Relaxed structures: Nb2VCN2

Films of Nb2VCN2 with (001) faces were cut to different thicknesses. Each has the bulk's composition, and bare surfaces. Indices refer to the conventional cell of the ordered crystal (I4/mmm). The in-plane lattice was held at the bulk's, and all atoms relaxed.

Nb2VCN2 (I4/mmm), relaxed in PBE+rVV10L (VASP):
{"group": "I4/mmm", "cell": {"a": 3.061, "c": 13.29}, "sites": [["C", "2b", 0, 0, 0.5], ["N", "4e", 0, 0, 0.1658], ["Nb", "4e", 0, 0, 0.3466], ["V", "2a", 0, 0, 0]]}

Nb2VCN2 (I4/mmm), relaxed in r2SCAN (VASP):
{"group": "I4/mmm", "cell": {"a": 3.078, "c": 13.464}, "sites": [["C", "2b", 0, 0, 0.5], ["N", "4e", 0, 0, 0.1662], ["Nb", "4e", 0, 0, 0.3491], ["V", "2a", 0, 0, 0]]}

The (001) surface of Nb2VCN2 (I4/mmm), 6.7 Å film, relaxed in PBE (Quantum ESPRESSO):
6
Lattice="3.068 0 0 0 3.068 0 0 0 17.4216" pbc="T T F"
N 1.534 1.534 6.483
Nb 0 0 6.704
C 0 0 8.711
V 1.534 1.534 8.711
Nb 0 0 10.717
N 1.534 1.534 10.939

The (001) surface of Nb2VCN2 (I4/mmm), 6.7 Å film, relaxed in r2SCAN (VASP):
6
Lattice="3.0781 0 0 0 3.0781 0 0 0 17.4216" pbc="T T F"
N 1.539 1.539 6.486
Nb 0 0 6.703
C 0 0 8.711
V 1.539 1.539 8.711
Nb 0 0 10.718
N 1.539 1.539 10.936

The (001) surface of Nb2VCN2 (I4/mmm), 13.4 Å film, relaxed in PBE (Quantum ESPRESSO):
12
Lattice="3.068 0 0 0 3.068 0 0 0 24.0976" pbc="T T F"
N 1.534 1.534 6.49
Nb 0 0 6.738
C 0 0 8.714
V 1.534 1.534 8.814
Nb 0 0 10.797
N 1.534 1.534 10.951
N 0 0 13.146
Nb 1.534 1.534 13.3
V 0 0 15.284
C 1.534 1.534 15.383
Nb 1.534 1.534 17.36
N 0 0 17.608

The (001) surface of Nb2VCN2 (I4/mmm), 13.4 Å film, relaxed in r2SCAN (VASP):
12
Lattice="3.0781 0 0 0 3.0781 0 0 0 24.0976" pbc="T T F"
N 1.539 1.539 6.465
Nb 0 0 6.716
C 0 0 8.694
V 1.539 1.539 8.798
Nb 0 0 10.771
N 1.539 1.539 10.948
N 0 0 13.15
Nb 1.539 1.539 13.327
V 0 0 15.3
C 1.539 1.539 15.404
Nb 1.539 1.539 17.381
N 0 0 17.632

The (001) surface of Nb2VCN2 (I4/mmm), 20.0 Å film, relaxed in PBE (Quantum ESPRESSO):
18
Lattice="3.068 0 0 0 3.068 0 0 0 30.7737" pbc="T T F"
N 1.534 1.534 6.494
Nb 0 0 6.744
C 0 0 8.721
V 1.534 1.534 8.823
Nb 0 0 10.804
N 1.534 1.534 10.952
N 0 0 13.172
Nb 1.534 1.534 13.348
V 0 0 15.387
C 1.534 1.534 15.387
Nb 1.534 1.534 17.426
N 0 0 17.602
N 1.534 1.534 19.822
Nb 0 0 19.969
V 1.534 1.534 21.951
C 0 0 22.053
Nb 0 0 24.029
N 1.534 1.534 24.28

The (001) surface of Nb2VCN2 (I4/mmm), 20.0 Å film, relaxed in PBE+rVV10L (VASP):
18
Lattice="3.061 0 0 0 3.061 0 0 0 30.7737" pbc="T T F"
N 1.531 1.531 6.524
Nb 0 0 6.773
C 0 0 8.748
V 1.531 1.531 8.851
Nb 0 0 10.83
N 1.531 1.531 10.974
N 0 0 13.179
Nb 1.531 1.531 13.35
V 0 0 15.387
C 1.531 1.531 15.387
Nb 1.531 1.531 17.424
N 0 0 17.595
N 1.531 1.531 19.799
Nb 0 0 19.943
V 1.531 1.531 21.923
C 0 0 22.026
Nb 0 0 24
N 1.531 1.531 24.249

The (001) surface of Nb2VCN2 (I4/mmm), 20.0 Å film, relaxed in r2SCAN (VASP):
18
Lattice="3.0781 0 0 0 3.0781 0 0 0 30.7737" pbc="T T F"
N 1.539 1.539 6.448
Nb 0 0 6.699
C 0 0 8.677
V 1.539 1.539 8.779
Nb 0 0 10.754
N 1.539 1.539 10.925
N 0 0 13.155
Nb 1.539 1.539 13.354
V 0 0 15.387
C 1.539 1.539 15.387
Nb 1.539 1.539 17.42
N 0 0 17.619
N 1.539 1.539 19.849
Nb 0 0 20.02
V 1.539 1.539 21.994
C 0 0 22.096
Nb 0 0 24.074
N 1.539 1.539 24.326
